Relaxed structures: TiNi4In3

In TiNi4In3, every In atom was replaced by Al, Ga, Cd or Sn. Each began in the structure of TiNi4In3, and the atoms and the lattice relaxed within its symmetry.

TiNi4In3 (I4/mmm), relaxed in BEEF-vdW (VASP):
{"group": "I4/mmm", "cell": {"a": 4.425, "c": 12.499}, "sites": [["In", "2b", 0, 0, 0.5], ["In", "4e", 0, 0, 0.2458], ["Ni", "8g", 0, 0.5, 0.1166], ["Ti", "2a", 0, 0, 0]]}

TiNi4Al3 (I4/mmm), relaxed in PBEsol (VASP):
{"group": "I4/mmm", "cell": {"a": 4.103, "c": 11.471}, "sites": [["Al", "2b", 0, 0, 0.5], ["Al", "4e", 0, 0, 0.2514], ["Ni", "8g", 0, 0.5, 0.1257], ["Ti", "2a", 0, 0, 0]]}

TiNi4Al3 (I4/mmm), relaxed in BEEF-vdW (VASP):
{"group": "I4/mmm", "cell": {"a": 4.158, "c": 11.625}, "sites": [["Al", "2b", 0, 0, 0.5], ["Al", "4e", 0, 0, 0.2515], ["Ni", "8g", 0, 0.5, 0.1261], ["Ti", "2a", 0, 0, 0]]}

TiNi4Ga3 (I4/mmm), relaxed in PBEsol (VASP):
{"group": "I4/mmm", "cell": {"a": 4.109, "c": 11.446}, "sites": [["Ga", "2b", 0, 0, 0.5], ["Ga", "4e", 0, 0, 0.249], ["Ni", "8g", 0, 0.5, 0.1268], ["Ti", "2a", 0, 0, 0]]}

TiNi4Ga3 (I4/mmm), relaxed in BEEF-vdW (VASP):
{"group": "I4/mmm", "cell": {"a": 4.185, "c": 11.643}, "sites": [["Ga", "2b", 0, 0, 0.5], ["Ga", "4e", 0, 0, 0.2487], ["Ni", "8g", 0, 0.5, 0.1264], ["Ti", "2a", 0, 0, 0]]}

TiNi4Cd3 (I4/mmm), relaxed in PBEsol (VASP):
{"group": "I4/mmm", "cell": {"a": 4.044, "c": 13.736}, "sites": [["Cd", "2b", 0, 0, 0.5], ["Cd", "4e", 0, 0, 0.2509], ["Ni", "8g", 0, 0.5, 0.1172], ["Ti", "2a", 0, 0, 0]]}

TiNi4Cd3 (I4/mmm), relaxed in BEEF-vdW (VASP):
{"group": "I4/mmm", "cell": {"a": 4.164, "c": 13.941}, "sites": [["Cd", "2b", 0, 0, 0.5], ["Cd", "4e", 0, 0, 0.2504], ["Ni", "8g", 0, 0.5, 0.1159], ["Ti", "2a", 0, 0, 0]]}

TiNi4Sn3 (I4/mmm), unstable to distortion according to a learned potential, relaxed in PBEsol (VASP):
{"group": "I4/mmm", "cell": {"a": 4.433, "c": 12.038}, "sites": [["Ni", "8g", 0, 0.5, 0.1128], ["Sn", "2b", 0, 0, 0.5], ["Sn", "4e", 0, 0, 0.2396], ["Ti", "2a", 0, 0, 0]]}

TiNi4Sn3 (I4/mmm), unstable to distortion according to a learned potential, relaxed in BEEF-vdW (VASP):
{"group": "I4/mmm", "cell": {"a": 4.515, "c": 12.308}, "sites": [["Ni", "8g", 0, 0.5, 0.112], ["Sn", "2b", 0, 0, 0.5], ["Sn", "4e", 0, 0, 0.2395], ["Ti", "2a", 0, 0, 0]]}

TiNi4Al3 (I4/mmm), held on the lattice of TiNi4In3, relaxed in r2SCAN (VASP):
{"group": "I4/mmm", "cell": {"a": 4.356, "c": 12.326}, "sites": [["Al", "2b", 0, 0, 0.5], ["Al", "4e", 0, 0, 0.2507], ["Ni", "8g", 0, 0.5, 0.1238], ["Ti", "2a", 0, 0, 0]]}

TiNi4Al3 (I4/mmm), held on the lattice of TiNi4In3, relaxed in PBEsol (VASP):
{"group": "I4/mmm", "cell": {"a": 4.333, "c": 12.25}, "sites": [["Al", "2b", 0, 0, 0.5], ["Al", "4e", 0, 0, 0.2499], ["Ni", "8g", 0, 0.5, 0.1233], ["Ti", "2a", 0, 0, 0]]}

TiNi4Al3 (I4/mmm), held on the lattice of TiNi4In3, relaxed in BEEF-vdW (VASP):
{"group": "I4/mmm", "cell": {"a": 4.425, "c": 12.499}, "sites": [["Al", "2b", 0, 0, 0.5], ["Al", "4e", 0, 0, 0.2496], ["Ni", "8g", 0, 0.5, 0.1238], ["Ti", "2a", 0, 0, 0]]}
